Relaxed structures: Zn3Hg2S4Te

Biaxial strain was applied to Zn3Hg2S4Te in the (001) plane. Positive strain is tensile. Indices refer to the conventional cell of the ordered crystal (Imm2). The atoms and the rest of the lattice relaxed, so that the only stress is the imposed one.

Zn3Hg2S4Te (Imm2), relaxed in r2SCAN (VASP):
{"group": "Imm2", "cell": {"a": 4.029, "b": 4.068, "c": 28.858}, "sites": [["Hg", "2b", 0, 0.5, 0.1875], ["Hg", "2b", 0, 0.5, 0.4076], ["S", "2a", 0, 0, 0.1331], ["S", "2a", 0, 0, 0.3532], ["S", "2a", 0, 0, 0.5476], ["S", "2a", 0, 0, 0.9622], ["Te", "2a", 0, 0, 0.7542], ["Zn", "2b", 0, 0.5, 0.0044], ["Zn", "2b", 0, 0.5, 0.5903], ["Zn", "2b", 0, 0.5, 0.81]]}

Zn3Hg2S4Te (Imm2), relaxed in PBEsol (VASP):
{"group": "Imm2", "cell": {"a": 3.999, "b": 4.04, "c": 28.681}, "sites": [["Hg", "2a", 0, 0, 0.1874], ["Hg", "2a", 0, 0, 0.4074], ["S", "2b", 0, 0.5, 0.1335], ["S", "2b", 0, 0.5, 0.3533], ["S", "2b", 0, 0.5, 0.5477], ["S", "2b", 0, 0.5, 0.962], ["Te", "2b", 0, 0.5, 0.754], ["Zn", "2a", 0, 0, 0.0043], ["Zn", "2a", 0, 0, 0.5905], ["Zn", "2a", 0, 0, 0.81]]}

Zn3Hg2S4Te (Imm2), -1.6% biaxial strain in the (001) plane, relaxed in r2SCAN (VASP):
{"group": "Imm2", "cell": {"a": 3.965, "b": 4.003, "c": 29.467}, "sites": [["Hg", "2a", 0, 0, 0.1878], ["Hg", "2a", 0, 0, 0.4073], ["S", "2b", 0, 0.5, 0.1335], ["S", "2b", 0, 0.5, 0.3528], ["S", "2b", 0, 0.5, 0.5478], ["S", "2b", 0, 0.5, 0.9621], ["Te", "2b", 0, 0.5, 0.754], ["Zn", "2a", 0, 0, 0.0045], ["Zn", "2a", 0, 0, 0.5906], ["Zn", "2a", 0, 0, 0.8095]]}

Zn3Hg2S4Te (Imm2), -1.6% biaxial strain in the (001) plane, relaxed in PBEsol (VASP):
{"group": "Imm2", "cell": {"a": 3.935, "b": 3.976, "c": 29.295}, "sites": [["Hg", "2a", 0, 0, 0.1877], ["Hg", "2a", 0, 0, 0.4072], ["S", "2b", 0, 0.5, 0.1338], ["S", "2b", 0, 0.5, 0.353], ["S", "2b", 0, 0.5, 0.5478], ["S", "2b", 0, 0.5, 0.9618], ["Te", "2b", 0, 0.5, 0.754], ["Zn", "2a", 0, 0, 0.0041], ["Zn", "2a", 0, 0, 0.5907], ["Zn", "2a", 0, 0, 0.8099]]}

Zn3Hg2S4Te (Imm2), -0.8% biaxial strain in the (001) plane, relaxed in r2SCAN (VASP):
{"group": "Imm2", "cell": {"a": 3.997, "b": 4.036, "c": 29.163}, "sites": [["Hg", "2a", 0, 0, 0.1877], ["Hg", "2a", 0, 0, 0.4074], ["S", "2b", 0, 0.5, 0.1333], ["S", "2b", 0, 0.5, 0.353], ["S", "2b", 0, 0.5, 0.5477], ["S", "2b", 0, 0.5, 0.9621], ["Te", "2b", 0, 0.5, 0.7541], ["Zn", "2a", 0, 0, 0.0044], ["Zn", "2a", 0, 0, 0.5905], ["Zn", "2a", 0, 0, 0.8097]]}

Zn3Hg2S4Te (Imm2), -0.8% biaxial strain in the (001) plane, relaxed in PBEsol (VASP):
{"group": "Imm2", "cell": {"a": 3.967, "b": 4.008, "c": 28.989}, "sites": [["Hg", "2a", 0, 0, 0.1875], ["Hg", "2a", 0, 0, 0.4073], ["S", "2b", 0, 0.5, 0.1337], ["S", "2b", 0, 0.5, 0.3531], ["S", "2b", 0, 0.5, 0.5477], ["S", "2b", 0, 0.5, 0.9619], ["Te", "2b", 0, 0.5, 0.754], ["Zn", "2a", 0, 0, 0.0042], ["Zn", "2a", 0, 0, 0.5906], ["Zn", "2a", 0, 0, 0.8099]]}

Zn3Hg2S4Te (Imm2), +0.8% biaxial strain in the (001) plane, relaxed in r2SCAN (VASP):
{"group": "Imm2", "cell": {"a": 4.062, "b": 4.101, "c": 28.546}, "sites": [["Hg", "2a", 0, 0, 0.1874], ["Hg", "2a", 0, 0, 0.4077], ["S", "2b", 0, 0.5, 0.1329], ["S", "2b", 0, 0.5, 0.3533], ["S", "2b", 0, 0.5, 0.5475], ["S", "2b", 0, 0.5, 0.9624], ["Te", "2b", 0, 0.5, 0.7542], ["Zn", "2a", 0, 0, 0.0044], ["Zn", "2a", 0, 0, 0.5902], ["Zn", "2a", 0, 0, 0.8101]]}

Zn3Hg2S4Te (Imm2), +0.8% biaxial strain in the (001) plane, relaxed in PBEsol (VASP):
{"group": "Imm2", "cell": {"a": 4.031, "b": 4.072, "c": 28.371}, "sites": [["Hg", "2b", 0, 0.5, 0.1872], ["Hg", "2b", 0, 0.5, 0.4076], ["S", "2a", 0, 0, 0.1332], ["S", "2a", 0, 0, 0.3534], ["S", "2a", 0, 0, 0.5476], ["S", "2a", 0, 0, 0.9621], ["Te", "2a", 0, 0, 0.754], ["Zn", "2b", 0, 0.5, 0.0043], ["Zn", "2b", 0, 0.5, 0.5903], ["Zn", "2b", 0, 0.5, 0.8102]]}

Zn3Hg2S4Te (Imm2), +1.6% biaxial strain in the (001) plane, relaxed in r2SCAN (VASP):
{"group": "Imm2", "cell": {"a": 4.094, "b": 4.133, "c": 28.243}, "sites": [["Hg", "2b", 0, 0.5, 0.1871], ["Hg", "2b", 0, 0.5, 0.4078], ["S", "2a", 0, 0, 0.1327], ["S", "2a", 0, 0, 0.3534], ["S", "2a", 0, 0, 0.5476], ["S", "2a", 0, 0, 0.9625], ["Te", "2a", 0, 0, 0.7541], ["Zn", "2b", 0, 0.5, 0.0046], ["Zn", "2b", 0, 0.5, 0.5902], ["Zn", "2b", 0, 0.5, 0.8101]]}

Zn3Hg2S4Te (Imm2), +1.6% biaxial strain in the (001) plane, relaxed in PBEsol (VASP):
{"group": "Imm2", "cell": {"a": 4.063, "b": 4.105, "c": 28.056}, "sites": [["Hg", "2b", 0, 0.5, 0.187], ["Hg", "2b", 0, 0.5, 0.4077], ["S", "2a", 0, 0, 0.133], ["S", "2a", 0, 0, 0.3536], ["S", "2a", 0, 0, 0.5476], ["S", "2a", 0, 0, 0.9623], ["Te", "2a", 0, 0, 0.754], ["Zn", "2b", 0, 0.5, 0.0044], ["Zn", "2b", 0, 0.5, 0.5901], ["Zn", "2b", 0, 0.5, 0.8103]]}

Zn3Hg2S4Te (Imm2), +1.6% biaxial strain in the (001) plane, other dimensions held, relaxed in r2SCAN (VASP):
{"group": "Imm2", "cell": {"a": 4.094, "b": 4.133, "c": 28.853}, "sites": [["Hg", "2b", 0, 0.5, 0.1875], ["Hg", "2b", 0, 0.5, 0.4077], ["S", "2a", 0, 0, 0.133], ["S", "2a", 0, 0, 0.3533], ["S", "2a", 0, 0, 0.5475], ["S", "2a", 0, 0, 0.9622], ["Te", "2a", 0, 0, 0.7542], ["Zn", "2b", 0, 0.5, 0.0044], ["Zn", "2b", 0, 0.5, 0.5902], ["Zn", "2b", 0, 0.5, 0.8101]]}

Zn3Hg2S4Te (Imm2), +1.6% biaxial strain in the (001) plane, other dimensions held, relaxed in PBEsol (VASP):
{"group": "Imm2", "cell": {"a": 4.063, "b": 4.105, "c": 28.681}, "sites": [["Hg", "2a", 0, 0, 0.1874], ["Hg", "2a", 0, 0, 0.4075], ["S", "2b", 0, 0.5, 0.1334], ["S", "2b", 0, 0.5, 0.3534], ["S", "2b", 0, 0.5, 0.5476], ["S", "2b", 0, 0.5, 0.962], ["Te", "2b", 0, 0.5, 0.754], ["Zn", "2a", 0, 0, 0.0043], ["Zn", "2a", 0, 0, 0.5904], ["Zn", "2a", 0, 0, 0.81]]}
